Relaxed structures: La2NiN2

One point defect at a time was put into La2NiN2: N vacancy; Ni-on-N antisite; Ni vacancy. The perfect cell has 25 atoms. Its lattice was held, and the atoms relaxed.

A neutral N vacancy in La2NiN2 (I4/mmm), 25-atom cell, relaxed in r2SCAN:
{"group": "I4", "cell": {"a": 8.407, "c": 12.046}, "sites": [["La", "2a", 0, 0, 0.5623], ["La", "2a", 0, 0, 0.8493], ["La", "8c", 0.1004, 0.6983, 0.0543], ["La", "8c", 0.1039, 0.6945, 0.3446], ["N", "2a", 0, 0, 0.0484], ["N", "8c", 0.0987, 0.6993, 0.8549], ["N", "8c", 0.1002, 0.7038, 0.5422], ["Ni", "2a", 0, 0, 0.2048], ["Ni", "8c", 0.0988, 0.7025, 0.699]]}

A neutral N vacancy in La2NiN2 (I4/mmm), 25-atom cell, relaxed in PBEsol:
{"group": "I4", "cell": {"a": 8.321, "c": 11.916}, "sites": [["La", "2a", 0, 0, 0.161], ["La", "2a", 0, 0, 0.4495], ["La", "8c", 0.0998, 0.6984, 0.6549], ["La", "8c", 0.1039, 0.6947, 0.9444], ["N", "2a", 0, 0, 0.6483], ["N", "8c", 0.0984, 0.6989, 0.4547], ["N", "8c", 0.1004, 0.7037, 0.1423], ["Ni", "2a", 0, 0, 0.8052], ["Ni", "8c", 0.0989, 0.7027, 0.2989]]}

A neutral N vacancy in La2NiN2 (I4/mmm), 25-atom cell, relaxed in r2SCAN+rVV10:
{"group": "I4", "cell": {"a": 8.374, "c": 12.007}, "sites": [["La", "2a", 0, 0, 0.1619], ["La", "2a", 0, 0, 0.449], ["La", "8c", 0.1002, 0.6983, 0.6548], ["La", "8c", 0.1037, 0.6949, 0.9441], ["N", "2a", 0, 0, 0.6488], ["N", "8c", 0.0986, 0.6993, 0.455], ["N", "8c", 0.1003, 0.7038, 0.142], ["Ni", "2a", 0, 0, 0.8058], ["Ni", "8c", 0.0988, 0.7026, 0.299]]}

A neutral Ni-on-N antisite in La2NiN2 (I4/mmm), 25-atom cell, relaxed in r2SCAN:
{"group": "I4", "cell": {"a": 8.407, "c": 12.046}, "sites": [["La", "2a", 0, 0, 0.5684], ["La", "2a", 0, 0, 0.846], ["La", "8c", 0.1037, 0.6973, 0.0535], ["La", "8c", 0.1071, 0.6875, 0.3451], ["N", "2a", 0, 0, 0.0379], ["N", "8c", 0.0995, 0.7006, 0.8557], ["N", "8c", 0.102, 0.6967, 0.5444], ["Ni", "2a", 0, 0, 0.1865], ["Ni", "2a", 0, 0, 0.3679], ["Ni", "8c", 0.1006, 0.6999, 0.6996]]}

A neutral Ni-on-N antisite in La2NiN2 (I4/mmm), 25-atom cell, relaxed in PBEsol:
{"group": "I4", "cell": {"a": 8.321, "c": 11.916}, "sites": [["La", "2a", 0, 0, 0.1707], ["La", "2a", 0, 0, 0.4456], ["La", "8c", 0.1034, 0.6978, 0.6538], ["La", "8c", 0.1066, 0.6879, 0.9444], ["N", "2a", 0, 0, 0.637], ["N", "8c", 0.1002, 0.7007, 0.4555], ["N", "8c", 0.1021, 0.6966, 0.1442], ["Ni", "2a", 0, 0, 0.7869], ["Ni", "2a", 0, 0, 0.9704], ["Ni", "8c", 0.1011, 0.6995, 0.2995]]}

A neutral Ni-on-N antisite in La2NiN2 (I4/mmm), 25-atom cell, relaxed in r2SCAN+rVV10:
{"group": "I4", "cell": {"a": 8.374, "c": 12.007}, "sites": [["La", "2a", 0, 0, 0.1691], ["La", "2a", 0, 0, 0.4457], ["La", "8c", 0.1036, 0.6974, 0.6538], ["La", "8c", 0.1069, 0.6877, 0.9445], ["N", "2a", 0, 0, 0.638], ["N", "8c", 0.0998, 0.7006, 0.4558], ["N", "8c", 0.102, 0.6968, 0.1441], ["Ni", "2a", 0, 0, 0.7872], ["Ni", "2a", 0, 0, 0.9689], ["Ni", "8c", 0.1008, 0.6999, 0.2995]]}

A neutral Ni vacancy in La2NiN2 (I4/mmm), 25-atom cell, relaxed in r2SCAN:
{"group": "I4/m", "cell": {"a": 8.407, "c": 12.046}, "sites": [["La", "4e", 0, 0, 0.3589], ["La", "16i", 0.0972, 0.7048, 0.1479], ["N", "4e", 0, 0, 0.1707], ["N", "16i", 0.1011, 0.6971, 0.3451], ["Ni", "8h", 0.1019, 0.6947, 0.5]]}

A neutral Ni vacancy in La2NiN2 (I4/mmm), 25-atom cell, relaxed in PBEsol:
{"group": "I4/m", "cell": {"a": 8.321, "c": 11.916}, "sites": [["La", "4e", 0, 0, 0.3593], ["La", "16i", 0.0973, 0.7049, 0.1471], ["N", "4e", 0, 0, 0.1694], ["N", "16i", 0.1006, 0.6973, 0.3452], ["Ni", "8h", 0.1005, 0.6949, 0.5]]}

A neutral Ni vacancy in La2NiN2 (I4/mmm), 25-atom cell, relaxed in r2SCAN+rVV10:
{"group": "I4/m", "cell": {"a": 8.374, "c": 12.007}, "sites": [["La", "4e", 0, 0, 0.359], ["La", "16i", 0.0972, 0.7048, 0.1473], ["N", "4e", 0, 0, 0.1697], ["N", "16i", 0.1007, 0.6973, 0.3449], ["Ni", "8h", 0.1014, 0.695, 0.5]]}
